Relaxed structures from a DFT study of Se on Ge's site in Ge (Fd-3m)

They can include metastable forms, forms that only their symmetry keeps from distorting, and reference structures, such as a clean host or a free molecule. Many lattices were held, and may come from another functional.

A supercell with the defect (63 Ge and 1 Se atoms, charge +1, net moment 1 μB), relaxed in r2SCAN:
64
Lattice="0 0 11.3609 0 -11.3609 0 11.3609 0 0" pbc="T T T"
Se 0.709 -10.651 0.707
Ge 6.39 -10.652 0.709
Ge 3.569 -7.792 0.734
Ge 9.211 -7.792 0.683
Ge 0.709 -4.971 0.709
Ge 6.391 -4.971 0.708
Ge 3.57 -2.15 0.684
Ge 9.211 -2.149 0.733
Ge 4.985 -9.23 2.131
Ge 2.131 -6.377 2.13
Ge 7.806 -6.386 2.136
Ge 4.975 -3.556 2.136
Ge 10.649 -3.564 2.13
Ge 7.796 -0.712 2.131
Ge 10.564 -9.144 2.215
Ge 2.217 -0.795 2.214
Ge 9.211 -10.676 3.568
Ge 3.569 -10.626 3.569
Ge 0.735 -7.792 3.568
Ge 6.392 -7.807 3.553
Ge 3.554 -4.969 3.553
Ge 9.227 -4.973 3.553
Ge 0.685 -2.149 3.567
Ge 6.388 -2.135 3.553
Ge 2.131 -9.23 4.984
Ge 7.806 -9.224 4.973
Ge 4.972 -6.39 4.97
Ge 10.643 -6.386 4.973
Ge 2.137 -3.555 4.973
Ge 7.809 -3.553 4.971
Ge 4.975 -0.718 4.974
Ge 10.649 -0.712 4.983
Ge 0.709 -10.652 6.39
Ge 6.391 -10.651 6.389
Ge 3.554 -7.807 6.391
Ge 9.226 -7.807 6.386
Ge 0.71 -4.97 6.389
Ge 6.39 -4.971 6.389
Ge 3.554 -2.135 6.387
Ge 9.226 -2.135 6.391
Ge 4.975 -9.224 7.804
Ge 10.649 -9.229 7.795
Ge 2.137 -6.386 7.804
Ge 7.809 -6.389 7.808
Ge 4.972 -3.552 7.808
Ge 10.644 -3.555 7.805
Ge 2.133 -0.711 7.795
Ge 7.806 -0.717 7.805
Ge 3.57 -10.676 9.21
Ge 9.211 -10.625 9.21
Ge 0.685 -7.792 9.21
Ge 6.388 -7.807 9.225
Ge 3.554 -4.973 9.225
Ge 9.226 -4.968 9.225
Ge 0.736 -2.149 9.21
Ge 6.393 -2.135 9.225
Ge 7.796 -9.23 10.648
Ge 2.217 -9.145 10.563
Ge 4.975 -6.386 10.642
Ge 10.649 -6.377 10.647
Ge 2.132 -3.564 10.648
Ge 7.806 -3.555 10.643
Ge 10.563 -0.797 10.561
Ge 4.985 -0.713 10.648

A supercell with the defect (215 Ge and 1 Se atoms, charge +1, net moment 1 μB), relaxed in r2SCAN:
216
Lattice="0 0 17.0413 0 -17.0413 0 17.0413 0 0" pbc="T T T"
Se 0.703 -16.325 0.716
Ge 6.405 -16.333 0.708
Ge 12.056 -16.333 0.708
Ge 3.58 -13.463 0.735
Ge 9.231 -13.489 0.71
Ge 14.894 -13.474 0.675
Ge 0.711 -10.638 0.709
Ge 6.4 -10.645 0.711
Ge 12.07 -10.65 0.704
Ge 3.555 -7.811 0.71
Ge 9.233 -7.813 0.709
Ge 14.909 -7.811 0.709
Ge 0.712 -4.984 0.708
Ge 6.394 -4.974 0.707
Ge 12.066 -4.981 0.711
Ge 14.883 -2.159 0.733
Ge 3.567 -2.146 0.69
Ge 9.231 -2.135 0.709
Ge 4.991 -14.911 2.131
Ge 10.645 -14.908 2.134
Ge 7.813 -12.066 2.132
Ge 13.486 -12.066 2.138
Ge 2.135 -12.048 2.129
Ge 4.975 -9.226 2.131
Ge 10.651 -9.23 2.132
Ge 16.328 -9.225 2.133
Ge 2.132 -6.394 2.134
Ge 7.811 -6.391 2.133
Ge 13.487 -6.393 2.132
Ge 4.976 -3.555 2.141
Ge 10.647 -3.555 2.13
Ge 16.331 -3.57 2.13
Ge 7.815 -0.712 2.134
Ge 13.468 -0.714 2.129
Ge 16.247 -14.827 2.214
Ge 2.217 -0.795 2.241
Ge 12.068 -13.491 3.55
Ge 14.912 -10.648 3.55
Ge 14.894 -16.366 3.567
Ge 3.58 -16.307 3.578
Ge 9.232 -16.332 3.553
Ge 0.745 -13.475 3.567
Ge 6.4 -13.485 3.556
Ge 9.234 -10.65 3.551
Ge 3.559 -10.642 3.556
Ge 0.711 -7.811 3.552
Ge 6.394 -7.811 3.551
Ge 12.071 -7.813 3.55
Ge 3.552 -4.975 3.552
Ge 9.232 -4.974 3.55
Ge 14.906 -4.979 3.556
Ge 0.687 -2.158 3.576
Ge 6.396 -2.131 3.552
Ge 12.062 -2.139 3.556
Ge 2.135 -14.912 4.993
Ge 7.813 -14.909 4.975
Ge 13.486 -14.904 4.976
Ge 4.973 -12.067 4.974
Ge 10.649 -12.067 4.974
Ge 16.325 -12.066 4.975
Ge 2.131 -9.226 4.974
Ge 7.812 -9.229 4.972
Ge 13.487 -9.229 4.974
Ge 4.973 -6.392 4.974
Ge 10.65 -6.392 4.972
Ge 16.329 -6.393 4.974
Ge 2.138 -3.56 4.985
Ge 7.812 -3.552 4.973
Ge 13.488 -3.553 4.974
Ge 4.981 -0.718 4.986
Ge 10.646 -0.711 4.974
Ge 16.332 -0.714 4.993
Ge 0.711 -16.333 6.404
Ge 6.4 -16.33 6.396
Ge 12.07 -16.337 6.391
Ge 3.559 -13.485 6.399
Ge 9.233 -13.491 6.391
Ge 14.912 -13.491 6.394
Ge 12.071 -10.651 6.39
Ge 0.716 -10.65 6.391
Ge 6.394 -10.649 6.392
Ge 3.552 -7.81 6.393
Ge 9.232 -7.812 6.391
Ge 14.911 -7.813 6.391
Ge 0.709 -4.98 6.395
Ge 6.393 -4.972 6.391
Ge 12.07 -4.974 6.392
Ge 3.552 -2.132 6.396
Ge 9.23 -2.132 6.393
Ge 14.905 -2.14 6.399
Ge 4.975 -14.911 7.815
Ge 10.651 -14.909 7.811
Ge 16.328 -14.908 7.817
Ge 2.131 -12.067 7.816
Ge 7.812 -12.069 7.812
Ge 13.487 -12.067 7.812
Ge 4.971 -9.229 7.812
Ge 10.65 -9.23 7.812
Ge 16.329 -9.23 7.811
Ge 2.13 -6.391 7.816
Ge 7.811 -6.39 7.812
Ge 13.489 -6.392 7.812
Ge 4.972 -3.552 7.814
Ge 10.649 -3.551 7.812
Ge 16.331 -3.555 7.814
Ge 2.132 -0.712 7.818
Ge 7.811 -0.71 7.816
Ge 13.488 -0.711 7.816
Ge 3.555 -16.331 9.231
Ge 9.233 -16.332 9.228
Ge 14.909 -16.332 9.23
Ge 0.711 -13.489 9.23
Ge 6.394 -13.49 9.23
Ge 12.071 -13.491 9.228
Ge 9.232 -10.651 9.23
Ge 14.911 -10.65 9.228
Ge 3.552 -10.648 9.232
Ge 0.711 -7.813 9.228
Ge 6.392 -7.811 9.23
Ge 12.071 -7.812 9.23
Ge 3.552 -4.973 9.23
Ge 9.231 -4.972 9.23
Ge 14.911 -4.974 9.23
Ge 0.711 -2.135 9.23
Ge 6.393 -2.132 9.231
Ge 12.068 -2.132 9.231
Ge 2.132 -14.907 10.647
Ge 13.487 -14.91 10.648
Ge 4.973 -12.068 10.65
Ge 10.65 -12.069 10.65
Ge 16.329 -12.067 10.648
Ge 13.489 -9.23 10.649
Ge 16.328 -6.392 10.65
Ge 13.488 -3.553 10.649
Ge 10.645 -0.71 10.65
Ge 16.328 -0.712 10.647
Ge 7.811 -14.908 10.65
Ge 2.13 -9.225 10.65
Ge 7.811 -9.229 10.651
Ge 4.97 -6.39 10.651
Ge 10.649 -6.391 10.651
Ge 2.13 -3.552 10.65
Ge 7.81 -3.551 10.651
Ge 4.971 -0.71 10.65
Ge 0.712 -16.333 12.057
Ge 6.394 -16.335 12.067
Ge 12.065 -16.33 12.06
Ge 3.552 -13.489 12.066
Ge 9.231 -13.491 12.068
Ge 14.906 -13.486 12.062
Ge 6.392 -10.65 12.069
Ge 0.709 -10.646 12.061
Ge 12.07 -10.65 12.067
Ge 3.552 -7.811 12.068
Ge 9.231 -7.811 12.069
Ge 14.911 -7.812 12.067
Ge 0.713 -4.974 12.067
Ge 6.394 -4.974 12.067
Ge 12.071 -4.973 12.069
Ge 3.556 -2.137 12.065
Ge 9.231 -2.133 12.068
Ge 14.909 -2.132 12.065
Ge 4.976 -14.901 13.486
Ge 10.647 -14.911 13.487
Ge 16.331 -14.911 13.471
Ge 2.138 -12.057 13.481
Ge 7.812 -12.068 13.489
Ge 13.488 -12.068 13.488
Ge 4.972 -9.227 13.489
Ge 10.649 -9.23 13.49
Ge 16.331 -9.227 13.487
Ge 2.13 -6.391 13.49
Ge 7.81 -6.39 13.491
Ge 13.488 -6.392 13.488
Ge 4.972 -3.553 13.488
Ge 10.647 -3.553 13.488
Ge 16.321 -3.555 13.486
Ge 2.129 -0.709 13.477
Ge 7.811 -0.71 13.49
Ge 13.476 -0.718 13.48
Ge 3.567 -16.351 14.895
Ge 9.231 -16.332 14.906
Ge 14.883 -16.308 14.882
Ge 0.686 -13.465 14.883
Ge 6.396 -13.489 14.91
Ge 12.062 -13.485 14.902
Ge 3.552 -10.645 14.909
Ge 9.23 -10.648 14.909
Ge 14.905 -10.642 14.902
Ge 0.71 -7.811 14.907
Ge 6.393 -7.811 14.909
Ge 12.068 -7.81 14.909
Ge 3.556 -4.976 14.905
Ge 9.231 -4.973 14.909
Ge 14.909 -4.976 14.91
Ge 0.73 -2.146 14.895
Ge 6.396 -2.137 14.904
Ge 12.065 -2.133 14.908
Ge 2.217 -14.8 16.246
Ge 16.219 -0.797 16.244
Ge 7.815 -14.907 16.329
Ge 13.468 -14.912 16.327
Ge 4.981 -12.056 16.324
Ge 10.646 -12.067 16.33
Ge 16.332 -12.048 16.327
Ge 2.132 -9.223 16.33
Ge 7.811 -9.225 16.331
Ge 13.488 -9.226 16.33
Ge 4.971 -6.391 16.331
Ge 10.645 -6.391 16.331
Ge 16.328 -6.395 16.329
Ge 2.129 -3.564 16.333
Ge 7.811 -3.552 16.331
Ge 13.476 -3.561 16.323
Ge 4.986 -0.709 16.332
Ge 10.643 -0.713 16.328

A supercell with the defect (63 Ge and 1 Se atoms, charge +1, net moment 1 μB), relaxed in HSE06 with r2SCAN's correction to the forces for the k-mesh:
64
Lattice="0 0 11.3504 0 -11.3504 0 11.3504 0 0" pbc="T T T"
Se 0.714 -10.645 0.704
Ge 6.385 -10.641 0.71
Ge 3.566 -7.784 0.735
Ge 9.206 -7.787 0.682
Ge 0.709 -4.966 0.709
Ge 6.386 -4.967 0.709
Ge 3.566 -2.147 0.684
Ge 9.203 -2.147 0.734
Ge 4.979 -9.219 2.132
Ge 2.129 -6.369 2.131
Ge 7.801 -6.381 2.135
Ge 4.969 -3.551 2.135
Ge 10.638 -3.559 2.131
Ge 7.788 -0.71 2.131
Ge 10.562 -9.143 2.207
Ge 2.21 -0.791 2.214
Ge 9.206 -10.668 3.563
Ge 3.566 -10.615 3.567
Ge 0.736 -7.787 3.563
Ge 6.388 -7.799 3.551
Ge 3.552 -4.964 3.55
Ge 9.219 -4.969 3.551
Ge 0.684 -2.147 3.566
Ge 6.382 -2.134 3.55
Ge 2.129 -9.219 4.982
Ge 7.8 -9.215 4.969
Ge 4.967 -6.382 4.968
Ge 10.634 -6.381 4.97
Ge 2.135 -3.55 4.97
Ge 7.801 -3.548 4.968
Ge 4.969 -0.715 4.971
Ge 10.638 -0.71 4.982
Ge 0.709 -10.641 6.385
Ge 6.387 -10.641 6.383
Ge 3.552 -7.8 6.387
Ge 9.219 -7.8 6.381
Ge 0.71 -4.967 6.384
Ge 6.385 -4.966 6.384
Ge 3.551 -2.132 6.382
Ge 9.219 -2.134 6.386
Ge 4.969 -9.215 7.8
Ge 10.638 -9.219 7.791
Ge 2.135 -6.38 7.8
Ge 7.801 -6.382 7.802
Ge 10.634 -3.551 7.8
Ge 4.966 -3.547 7.803
Ge 2.128 -0.71 7.791
Ge 7.799 -0.716 7.8
Ge 3.566 -10.666 9.203
Ge 9.203 -10.616 9.203
Ge 0.684 -7.784 9.203
Ge 6.382 -7.8 9.217
Ge 3.551 -4.968 9.218
Ge 9.219 -4.964 9.217
Ge 0.734 -2.147 9.203
Ge 6.387 -2.132 9.218
Ge 7.787 -9.219 10.64
Ge 2.21 -9.136 10.559
Ge 4.969 -6.379 10.635
Ge 10.638 -6.369 10.64
Ge 2.128 -3.559 10.641
Ge 7.798 -3.55 10.635
Ge 10.555 -0.791 10.559
Ge 4.978 -0.709 10.641

A supercell with the defect (63 Ge and 1 Se atoms, charge +1, net moment 1 μB), relaxed in PBEsol with r2SCAN's correction to the forces for the k-mesh:
64
Lattice="0 0 11.4023 0 -11.4023 0 11.4023 0 0" pbc="T T T"
Se 0.704 -10.682 0.719
Ge 6.415 -10.69 0.713
Ge 3.578 -7.827 0.741
Ge 9.242 -7.817 0.685
Ge 0.714 -4.988 0.712
Ge 6.411 -4.985 0.712
Ge 3.588 -2.162 0.673
Ge 9.253 -2.154 0.739
Ge 5.004 -9.26 2.142
Ge 2.136 -6.397 2.141
Ge 7.83 -6.404 2.148
Ge 10.685 -3.578 2.142
Ge 7.824 -0.711 2.14
Ge 10.592 -9.166 2.237
Ge 4.987 -3.561 2.151
Ge 2.218 -0.793 2.2
Ge 3.578 -10.661 3.575
Ge 9.242 -10.717 3.586
Ge 0.74 -7.816 3.586
Ge 6.416 -7.834 3.568
Ge 3.568 -4.989 3.566
Ge 9.26 -4.991 3.567
Ge 0.684 -2.153 3.575
Ge 6.415 -2.142 3.565
Ge 2.136 -9.262 5.006
Ge 7.829 -9.253 4.997
Ge 4.988 -6.41 4.993
Ge 10.679 -6.404 4.998
Ge 2.143 -3.564 4.988
Ge 7.836 -3.562 4.992
Ge 4.99 -0.718 4.989
Ge 10.687 -0.71 5.006
Ge 0.714 -10.69 6.415
Ge 6.411 -10.69 6.417
Ge 3.568 -7.837 6.413
Ge 9.26 -7.835 6.41
Ge 0.713 -4.986 6.417
Ge 6.416 -4.991 6.412
Ge 3.572 -2.147 6.404
Ge 9.262 -2.143 6.413
Ge 4.987 -9.252 7.841
Ge 10.685 -9.26 7.824
Ge 2.143 -6.413 7.838
Ge 7.836 -6.411 7.84
Ge 4.99 -3.565 7.837
Ge 10.677 -3.562 7.84
Ge 2.143 -0.717 7.817
Ge 7.838 -0.718 7.838
Ge 3.588 -10.73 9.24
Ge 9.253 -10.662 9.249
Ge 0.684 -7.827 9.249
Ge 0.753 -2.163 9.239
Ge 6.415 -7.837 9.26
Ge 3.572 -4.998 9.255
Ge 9.262 -4.989 9.26
Ge 6.422 -2.147 9.255
Ge 2.219 -9.202 10.609
Ge 10.627 -0.794 10.608
Ge 7.823 -9.262 10.691
Ge 4.989 -6.413 10.684
Ge 10.687 -6.397 10.692
Ge 2.142 -3.585 10.685
Ge 7.838 -3.565 10.683
Ge 5.011 -0.716 10.687
